Crystal record: As2GaN3 (P3m1)

This crystal was modelled from In2GaN3 (P3m1; itself made from InN by substitution) by replacing In by As.

Structure relaxed by PBEsol in a DFT program. Relaxed separately: the machine-learned potential MACE-MPA-0 and r2SCAN.

Computing times, on virtual CPUs of a shared Intel Xeon (Granite Rapids) server
Method | k-points | Work | Runs | Total CPU time
PBEsol | 8×8×2 or 11×11×2 | 5 cells of 12 atoms, relaxed, some with phonons and elastic constants | 306 | 5.3 h
r2SCAN | 8×8×2 or 11×11×2 | 5 cells of 12 atoms, relaxed, some with phonons and elastic constants | 214 | 6.7 h
MACE-MPA-0 | n/a | 5 cells of 12 atoms, relaxed, some with phonons and elastic constants | 321 | 4.7 min
This crystal was computed as one of a series. A total includes any relaxation, mostly from another method's geometry, and further runs for band edges, spin states, other properties or references, whose cells and meshes can differ.

The cell's proportions changed by 52% as it relaxed. A machine-learned potential finds that this structure, once disturbed, distorts and gains at least 12 meV per atom. The density of states is a broadened average over interpolated bands, and can be 20% or more from the value at the Fermi level itself.

data_As2GaN3
_symmetry_space_group_name_H-M 'P3m1'
_symmetry_Int_Tables_number 156
_cell_length_a 3.075
_cell_length_b 3.075
_cell_length_c 22.925
_cell_angle_alpha 90
_cell_angle_beta 90
_cell_angle_gamma 120
loop_
_atom_site_label
_atom_site_fract_x
_atom_site_fract_y
_atom_site_fract_z
N1 0.3333 0.6667 0.2577
N2 0 0 0.1438
N3 0.3333 0.6667 0.6429
N4 0 0 0.4505
N5 0.3333 0.6667 0.9519
N6 0 0 0.8384
Ga1 0.3333 0.6667 0.1569
Ga2 0.3333 0.6667 0.8514
As1 0 0 0.9934
As2 0.3333 0.6667 0.4907
As3 0 0 0.299
As4 0 0 0.6832

At 0 K, PBEsol finds it unstable, with imaginary vibration at the zone centre (down to 26i cm⁻¹). In PBEsol it is unstable against its elements.

Property | PBEsol | MACE-MPA-0 | r2SCAN
Formation energy (eV/atom) | 0.357 | 0.299 | n/a
Volume per atom (Å³) | 15.64 | 16.93 | 16.34
Density of states within 0.4 eV of E_F (states/eV per atom) | 0.14 | n/a | n/a
Highest phonon at Γ (cm⁻¹) | 799 | 610 | 835

It has no band gap in PBEsol, and the states at the Fermi level are mainly N p.